Relaxed structures: Sr5Zn6

One point defect at a time was put into Sr5Zn6: Zn vacancy (site 1 of 3); Zn vacancy (site 2 of 3); Zn vacancy (site 3 of 3). The perfect cell has 33 atoms. Its lattice was held, and the atoms relaxed.

Sr5Zn6 (Cmmm), relaxed in r2SCAN:
{"group": "Cmmm", "cell": {"a": 4.503, "b": 31.553, "c": 4.623}, "sites": [["Sr", "2a", 0, 0, 0], ["Sr", "4i", 0, 0.3869, 0], ["Sr", "4j", 0, 0.195, 0.5], ["Zn", "4i", 0, 0.2707, 0], ["Zn", "4j", 0, 0.0814, 0.5], ["Zn", "4j", 0, 0.46, 0.5]]}

Sr5Zn6 (Cmmm), relaxed in PBEsol:
{"group": "Cmmm", "cell": {"a": 4.452, "b": 31.304, "c": 4.517}, "sites": [["Sr", "2a", 0, 0, 0], ["Sr", "4i", 0, 0.3863, 0], ["Sr", "4j", 0, 0.1949, 0.5], ["Zn", "4i", 0, 0.2712, 0], ["Zn", "4j", 0, 0.0819, 0.5], ["Zn", "4j", 0, 0.4599, 0.5]]}

A neutral Zn vacancy (site 1 of 3) in Sr5Zn6 (Cmmm), 33-atom cell, relaxed in r2SCAN:
32
Lattice="-4.5033 0 4.6231 4.5033 0 9.2461 2.2517 15.7766 4.6231" pbc="T T T"
Zn 0 2.585 2.312
Sr 0 0.011 4.63
Sr -2.252 3.611 4.623
Sr 2.218 3.569 4.656
Zn 2.112 7.136 4.685
Zn -0.037 8.563 4.666
Zn 2.252 1.243 6.935
Zn -2.265 1.282 6.94
Sr 2.252 9.589 6.935
Zn 2.252 13.213 6.935
Zn -0.002 14.535 6.919
Zn -0.016 2.572 6.967
Sr -2.262 9.586 6.983
Sr -0.034 6.193 7.06
Sr 2.285 3.569 9.213
Zn 2.391 7.136 9.184
Sr 0 12.303 9.246
Sr 0.034 6.193 11.432
Zn 0.016 2.572 11.525
Sr 2.262 9.586 11.51
Zn 2.265 1.282 11.552
Sr 4.503 6.162 11.558
Zn 2.253 13.195 11.552
Zn 0.002 14.535 11.574
Zn 4.503 14.49 11.558
Zn 0.037 8.563 13.826
Sr 0 0.011 13.862
Zn 2.252 7.255 13.869
Sr 0.008 12.185 13.852
Sr 4.496 12.185 13.886
Sr 2.252 15.768 13.869
Zn 2.25 13.195 16.187

A neutral Zn vacancy (site 1 of 3) in Sr5Zn6 (Cmmm), 33-atom cell, relaxed in PBEsol:
32
Lattice="-4.4522 0 4.5168 4.4526 0 9.034 2.2263 15.6521 4.517" pbc="T T T"
Zn 0 2.575 2.258
Sr -0.002 0.006 4.524
Sr -2.226 3.594 4.517
Sr 2.197 3.564 4.542
Zn -0.025 8.521 4.54
Zn 2.132 7.087 4.564
Zn 2.226 1.245 6.775
Zn -2.235 1.271 6.782
Zn -0.012 2.569 6.804
Sr -2.218 9.513 6.811
Sr 2.226 9.516 6.775
Zn 2.226 13.085 6.775
Zn 0.002 14.409 6.758
Sr -0.026 6.138 6.871
Sr 2.255 3.564 9.009
Zn 2.32 7.087 8.986
Sr 0 12.178 9.034
Sr 0.027 6.138 11.197
Zn 2.236 1.271 11.286
Zn 0.012 2.569 11.264
Sr 4.453 6.113 11.292
Sr 2.219 9.513 11.257
Zn 2.224 13.077 11.29
Zn -0.002 14.409 11.31
Zn 4.453 14.378 11.292
Sr 0.002 0.006 13.544
Zn 0.025 8.521 13.528
Sr 0.006 12.069 13.545
Zn 2.227 7.174 13.551
Sr 4.447 12.069 13.557
Sr 2.227 15.646 13.551
Zn 2.23 13.077 15.812

A neutral Zn vacancy (site 2 of 3) in Sr5Zn6 (Cmmm), 33-atom cell, relaxed in r2SCAN:
32
Lattice="-4.5033 0 4.6231 4.5033 0 9.2461 2.2517 15.7766 4.6231" pbc="T T T"
Zn -0.028 2.626 2.352
Sr 2.252 3.562 4.623
Zn 2.252 7.255 4.623
Zn -0.004 8.575 4.622
Sr 2.252 15.762 4.623
Sr -0.035 0.012 4.711
Sr -2.287 3.557 4.656
Zn 2.421 1.179 6.866
Sr 0 6.283 6.935
Sr -2.266 9.636 6.933
Sr 2.266 9.636 6.936
Zn 0 14.527 6.935
Zn -2.421 1.179 7.004
Zn 2.255 13.212 6.952
Sr 0.035 0.012 9.158
Sr 2.287 3.557 9.213
Zn 2.256 7.235 9.241
Zn 4.503 8.526 9.246
Zn 0.004 8.575 9.247
Sr -0.01 12.201 9.236
Sr 4.503 12.169 9.246
Zn 0.028 2.626 11.517
Sr 0.004 6.161 11.534
Zn 4.505 14.458 11.537
Zn 2.252 1.267 11.558
Sr 4.5 6.161 11.581
Sr 2.252 9.614 11.558
Zn 2.252 13.19 11.558
Zn -0.001 14.458 11.578
Zn 2.248 7.235 13.875
Sr 4.514 12.201 13.88
Zn 2.248 13.212 16.163

A neutral Zn vacancy (site 2 of 3) in Sr5Zn6 (Cmmm), 33-atom cell, relaxed in PBEsol:
32
Lattice="-4.4522 0 4.5168 4.4526 0 9.034 2.2263 15.6521 4.517" pbc="T T T"
Zn -0.014 2.616 2.273
Sr -2.241 3.554 4.541
Sr 2.226 3.555 4.517
Zn 2.226 7.163 4.517
Zn -0.002 8.515 4.512
Sr 2.226 15.642 4.517
Sr -0.027 0.015 4.583
Zn 2.334 1.2 6.726
Zn -2.333 1.2 6.825
Sr 0 6.22 6.775
Sr -2.236 9.555 6.777
Sr 2.236 9.555 6.774
Zn 2.229 13.094 6.79
Zn 0 14.408 6.775
Sr 0.027 0.015 8.968
Sr 2.241 3.554 9.01
Zn 2.226 7.154 9.028
Zn 0.003 8.515 9.039
Zn 4.453 8.474 9.034
Sr -0.004 12.087 9.028
Sr 4.453 12.053 9.034
Zn 2.226 1.264 11.292
Zn 0.014 2.616 11.278
Sr 0.004 6.106 11.279
Sr 4.449 6.106 11.306
Sr 2.226 9.538 11.292
Zn 2.226 13.072 11.292
Zn 0 14.353 11.316
Zn 4.453 14.353 11.269
Zn 2.227 7.154 13.557
Sr 4.457 12.087 13.557
Zn 2.224 13.094 15.795

A neutral Zn vacancy (site 3 of 3) in Sr5Zn6 (Cmmm), 33-atom cell, relaxed in r2SCAN:
32
Lattice="-4.5033 0 4.6231 4.5033 0 9.2461 2.2517 15.7766 4.6231" pbc="T T T"
Zn 0.013 2.591 2.312
Sr -2.255 3.602 4.639
Sr 2.252 3.56 4.623
Zn 2.252 7.222 4.623
Sr 2.252 15.775 4.623
Zn -0.018 8.547 4.664
Zn 2.452 13.075 6.844
Zn -2.238 1.246 6.893
Zn 0 2.549 6.935
Sr 0 6.156 6.935
Sr 2.294 9.622 6.884
Zn 2.238 1.246 6.976
Sr -2.294 9.622 6.985
Sr 0.057 12.247 9.097
Sr 2.255 3.602 9.23
Zn 2.267 7.263 9.231
Zn 0.018 8.547 9.205
Zn 4.503 8.535 9.246
Sr 4.503 12.191 9.246
Sr 2.271 15.76 9.17
Sr 0.009 6.164 11.532
Zn 0.071 14.52 11.503
Zn 2.252 1.362 11.558
Zn -0.013 2.591 11.557
Sr 4.495 6.164 11.583
Sr 2.252 9.659 11.558
Zn 2.252 13.186 11.558
Zn 4.432 14.52 11.613
Zn 2.237 7.263 13.884
Sr 2.233 15.76 13.945
Sr 4.446 12.247 14.019
Zn 2.051 13.075 16.271

A neutral Zn vacancy (site 3 of 3) in Sr5Zn6 (Cmmm), 33-atom cell, relaxed in PBEsol:
32
Lattice="-4.4522 0 4.5168 4.4526 0 9.034 2.2263 15.6521 4.517" pbc="T T T"
Zn 0.013 2.576 2.255
Sr -2.223 3.578 4.521
Sr 2.226 3.558 4.517
Zn 2.226 7.16 4.517
Sr 2.226 15.641 4.517
Zn -0.016 8.503 4.555
Sr 2.265 9.559 6.731
Zn 2.384 12.984 6.701
Zn -2.214 1.244 6.751
Zn 2.214 1.244 6.8
Zn 0 2.547 6.775
Sr 0 6.105 6.775
Sr -2.264 9.559 6.819
Sr 0.051 12.139 8.906
Sr 2.223 3.578 9.03
Zn 2.237 7.184 9.02
Zn 0.017 8.503 8.996
Zn 4.453 8.488 9.034
Sr 4.453 12.071 9.034
Sr 2.235 15.633 8.973
Zn 2.226 1.297 11.292
Zn -0.013 2.576 11.296
Sr 0.006 6.111 11.273
Sr 4.447 6.111 11.312
Sr 2.226 9.579 11.292
Zn 2.226 13.062 11.292
Zn 0.063 14.405 11.271
Zn 4.39 14.405 11.314
Zn 2.216 7.184 13.565
Sr 2.218 15.633 13.612
Sr 4.402 12.139 13.679
Zn 2.068 12.984 15.884
